Relaxed structures: Mo2P3

Biaxial strain was applied to Mo2P3 in the (0001) plane. Positive strain is tensile. The atoms and the rest of the lattice relaxed, so that the only stress is the imposed one.

Mo2P3 (P-6m2), relaxed in LDA (GPAW):
{"group": "P-6m2", "cell": {"a": 3.249, "c": 8.194}, "sites": [["Mo", "2g", 0, 0, 0.1895], ["P", "1c", "1/3", "2/3", 0], ["P", "2h", "1/3", "2/3", 0.368]]}

Mo2P3 (P-6m2), relaxed in OFR2 (VASP):
{"group": "P-6m2", "cell": {"a": 3.296, "c": 8.219}, "sites": [["Mo", "2g", 0, 0, 0.1899], ["P", "1c", "1/3", "2/3", 0], ["P", "2h", "1/3", "2/3", 0.3677]]}

Mo2P3 (P-6m2), relaxed in revTPSS (VASP):
{"group": "P-6m2", "cell": {"a": 3.269, "c": 8.287}, "sites": [["Mo", "2g", 0, 0, 0.1895], ["P", "1c", "1/3", "2/3", 0], ["P", "2h", "1/3", "2/3", 0.3691]]}

Mo2P3 (P-6m2), relaxed in HSE06 (our DFT code):
{"group": "P-6m2", "cell": {"a": 3.277, "c": 8.181}, "sites": [["Mo", "2g", 0, 0, 0.1899], ["P", "1c", "1/3", "2/3", 0], ["P", "2h", "1/3", "2/3", 0.3678]]}

Mo2P3 (P-6m2), relaxed in HISS (our DFT code):
{"group": "P-6m2", "cell": {"a": 3.264, "c": 8.142}, "sites": [["Mo", "2g", 0, 0, 0.19], ["P", "1c", "1/3", "2/3", 0], ["P", "2h", "1/3", "2/3", 0.3679]]}

Mo2P3 (P-6m2), +0.75% biaxial strain in the (0001) plane, relaxed in r2SCAN (our DFT code):
{"group": "P-6m2", "cell": {"a": 3.336, "c": 8.169}, "sites": [["Mo", "2g", 0, 0, 0.19], ["P", "1c", "1/3", "2/3", 0], ["P", "2h", "1/3", "2/3", 0.367]]}

Mo2P3 (P-6m2), +0.75% biaxial strain in the (0001) plane, relaxed in PBEsol (our DFT code):
{"group": "P-6m2", "cell": {"a": 3.29, "c": 8.197}, "sites": [["Mo", "2g", 0, 0, 0.1895], ["P", "1c", "1/3", "2/3", 0], ["P", "2h", "1/3", "2/3", 0.3675]]}

Mo2P3 (P-6m2), +0.75% biaxial strain in the (0001) plane, relaxed in LDA (GPAW):
{"group": "P-6m2", "cell": {"a": 3.273, "c": 8.156}, "sites": [["Mo", "2g", 0, 0, 0.1894], ["P", "1c", "1/3", "2/3", 0], ["P", "2h", "1/3", "2/3", 0.3673]]}

Mo2P3 (P-6m2), +0.75% biaxial strain in the (0001) plane, relaxed in OFR2 (VASP):
{"group": "P-6m2", "cell": {"a": 3.32, "c": 8.183}, "sites": [["Mo", "2g", 0, 0, 0.1898], ["P", "1c", "1/3", "2/3", 0], ["P", "2h", "1/3", "2/3", 0.3671]]}

Mo2P3 (P-6m2), +0.75% biaxial strain in the (0001) plane, relaxed in revTPSS (VASP):
{"group": "P-6m2", "cell": {"a": 3.293, "c": 8.25}, "sites": [["Mo", "2g", 0, 0, 0.1894], ["P", "1c", "1/3", "2/3", 0], ["P", "2h", "1/3", "2/3", 0.3684]]}

Mo2P3 (P-6m2), +0.75% biaxial strain in the (0001) plane, relaxed in HSE06 (our DFT code):
{"group": "P-6m2", "cell": {"a": 3.301, "c": 8.149}, "sites": [["Mo", "2g", 0, 0, 0.1898], ["P", "1c", "1/3", "2/3", 0], ["P", "2h", "1/3", "2/3", 0.3671]]}

Mo2P3 (P-6m2), +0.75% biaxial strain in the (0001) plane, relaxed in HISS (our DFT code):
{"group": "P-6m2", "cell": {"a": 3.289, "c": 8.111}, "sites": [["Mo", "2g", 0, 0, 0.1899], ["P", "1c", "1/3", "2/3", 0], ["P", "2h", "1/3", "2/3", 0.3672]]}

Mo2P3 (P-6m2), +1.5% biaxial strain in the (0001) plane, relaxed in r2SCAN (our DFT code):
{"group": "P-6m2", "cell": {"a": 3.361, "c": 8.137}, "sites": [["Mo", "2g", 0, 0, 0.1898], ["P", "1c", "1/3", "2/3", 0], ["P", "2h", "1/3", "2/3", 0.3663]]}

Mo2P3 (P-6m2), +1.5% biaxial strain in the (0001) plane, relaxed in PBEsol (our DFT code):
{"group": "P-6m2", "cell": {"a": 3.315, "c": 8.161}, "sites": [["Mo", "2g", 0, 0, 0.1894], ["P", "1c", "1/3", "2/3", 0], ["P", "2h", "1/3", "2/3", 0.3668]]}

Mo2P3 (P-6m2), +1.5% biaxial strain in the (0001) plane, relaxed in LDA (GPAW):
{"group": "P-6m2", "cell": {"a": 3.298, "c": 8.119}, "sites": [["Mo", "2g", 0, 0, 0.1893], ["P", "1c", "1/3", "2/3", 0], ["P", "2h", "1/3", "2/3", 0.3667]]}

Mo2P3 (P-6m2), +1.5% biaxial strain in the (0001) plane, relaxed in OFR2 (VASP):
{"group": "P-6m2", "cell": {"a": 3.345, "c": 8.148}, "sites": [["Mo", "2g", 0, 0, 0.1896], ["P", "1c", "1/3", "2/3", 0], ["P", "2h", "1/3", "2/3", 0.3664]]}

Mo2P3 (P-6m2), +1.5% biaxial strain in the (0001) plane, relaxed in revTPSS (VASP):
{"group": "P-6m2", "cell": {"a": 3.318, "c": 8.213}, "sites": [["Mo", "2g", 0, 0, 0.1892], ["P", "1c", "1/3", "2/3", 0], ["P", "2h", "1/3", "2/3", 0.3677]]}

Mo2P3 (P-6m2), +1.5% biaxial strain in the (0001) plane, relaxed in HSE06 (our DFT code):
{"group": "P-6m2", "cell": {"a": 3.326, "c": 8.118}, "sites": [["Mo", "2g", 0, 0, 0.1897], ["P", "1c", "1/3", "2/3", 0], ["P", "2h", "1/3", "2/3", 0.3665]]}

Mo2P3 (P-6m2), +1.5% biaxial strain in the (0001) plane, relaxed in HISS (our DFT code):
{"group": "P-6m2", "cell": {"a": 3.313, "c": 8.081}, "sites": [["Mo", "2g", 0, 0, 0.1898], ["P", "1c", "1/3", "2/3", 0], ["P", "2h", "1/3", "2/3", 0.3666]]}

Mo2P3 (P-6m2), +2.25% biaxial strain in the (0001) plane, relaxed in r2SCAN (our DFT code):
{"group": "P-6m2", "cell": {"a": 3.386, "c": 8.104}, "sites": [["Mo", "2g", 0, 0, 0.1896], ["P", "1c", "1/3", "2/3", 0], ["P", "2h", "1/3", "2/3", 0.3656]]}

Mo2P3 (P-6m2), +2.25% biaxial strain in the (0001) plane, relaxed in PBEsol (our DFT code):
{"group": "P-6m2", "cell": {"a": 3.339, "c": 8.124}, "sites": [["Mo", "2g", 0, 0, 0.1892], ["P", "1c", "1/3", "2/3", 0], ["P", "2h", "1/3", "2/3", 0.3661]]}

Mo2P3 (P-6m2), +2.25% biaxial strain in the (0001) plane, relaxed in LDA (GPAW):
{"group": "P-6m2", "cell": {"a": 3.322, "c": 8.083}, "sites": [["Mo", "2g", 0, 0, 0.1891], ["P", "1c", "1/3", "2/3", 0], ["P", "2h", "1/3", "2/3", 0.366]]}

Mo2P3 (P-6m2), +2.25% biaxial strain in the (0001) plane, relaxed in OFR2 (VASP):
{"group": "P-6m2", "cell": {"a": 3.37, "c": 8.114}, "sites": [["Mo", "2g", 0, 0, 0.1894], ["P", "1c", "1/3", "2/3", 0], ["P", "2h", "1/3", "2/3", 0.3657]]}

Mo2P3 (P-6m2), +2.25% biaxial strain in the (0001) plane, relaxed in revTPSS (VASP):
{"group": "P-6m2", "cell": {"a": 3.342, "c": 8.178}, "sites": [["Mo", "2g", 0, 0, 0.1891], ["P", "1c", "1/3", "2/3", 0], ["P", "2h", "1/3", "2/3", 0.367]]}

Mo2P3 (P-6m2), +2.25% biaxial strain in the (0001) plane, relaxed in HSE06 (our DFT code):
{"group": "P-6m2", "cell": {"a": 3.351, "c": 8.089}, "sites": [["Mo", "2g", 0, 0, 0.1896], ["P", "1c", "1/3", "2/3", 0], ["P", "2h", "1/3", "2/3", 0.3658]]}

Mo2P3 (P-6m2), +2.25% biaxial strain in the (0001) plane, relaxed in HISS (our DFT code):
{"group": "P-6m2", "cell": {"a": 3.338, "c": 8.052}, "sites": [["Mo", "2g", 0, 0, 0.1897], ["P", "1c", "1/3", "2/3", 0], ["P", "2h", "1/3", "2/3", 0.3659]]}

Mo2P3 (P-6m2), +2.25% biaxial strain in the (0001) plane, other dimensions held, relaxed in r2SCAN (our DFT code):
{"group": "P-6m2", "cell": {"a": 3.386, "c": 8.203}, "sites": [["Mo", "2g", 0, 0, 0.1896], ["P", "1c", "1/3", "2/3", 0], ["P", "2h", "1/3", "2/3", 0.3656]]}

Mo2P3 (P-6m2), +2.25% biaxial strain in the (0001) plane, other dimensions held, relaxed in PBEsol (our DFT code):
{"group": "P-6m2", "cell": {"a": 3.339, "c": 8.235}, "sites": [["Mo", "2g", 0, 0, 0.1891], ["P", "1c", "1/3", "2/3", 0], ["P", "2h", "1/3", "2/3", 0.366]]}

Mo2P3 (P-6m2), +2.25% biaxial strain in the (0001) plane, other dimensions held, relaxed in LDA (GPAW):
{"group": "P-6m2", "cell": {"a": 3.322, "c": 8.194}, "sites": [["Mo", "2g", 0, 0, 0.189], ["P", "1c", "1/3", "2/3", 0], ["P", "2h", "1/3", "2/3", 0.3659]]}

Mo2P3 (P-6m2), +2.25% biaxial strain in the (0001) plane, other dimensions held, relaxed in OFR2 (VASP):
{"group": "P-6m2", "cell": {"a": 3.37, "c": 8.219}, "sites": [["Mo", "2g", 0, 0, 0.1894], ["P", "1c", "1/3", "2/3", 0], ["P", "2h", "1/3", "2/3", 0.3656]]}

Mo2P3 (P-6m2), +2.25% biaxial strain in the (0001) plane, other dimensions held, relaxed in revTPSS (VASP):
{"group": "P-6m2", "cell": {"a": 3.342, "c": 8.287}, "sites": [["Mo", "2g", 0, 0, 0.189], ["P", "1c", "1/3", "2/3", 0], ["P", "2h", "1/3", "2/3", 0.367]]}

Mo2P3 (P-6m2), +2.25% biaxial strain in the (0001) plane, other dimensions held, relaxed in HSE06 (our DFT code):
{"group": "P-6m2", "cell": {"a": 3.351, "c": 8.181}, "sites": [["Mo", "2g", 0, 0, 0.1895], ["P", "1c", "1/3", "2/3", 0], ["P", "2h", "1/3", "2/3", 0.3658]]}

Mo2P3 (P-6m2), +2.25% biaxial strain in the (0001) plane, other dimensions held, relaxed in HISS (our DFT code):
{"group": "P-6m2", "cell": {"a": 3.338, "c": 8.142}, "sites": [["Mo", "2g", 0, 0, 0.1896], ["P", "1c", "1/3", "2/3", 0], ["P", "2h", "1/3", "2/3", 0.366]]}
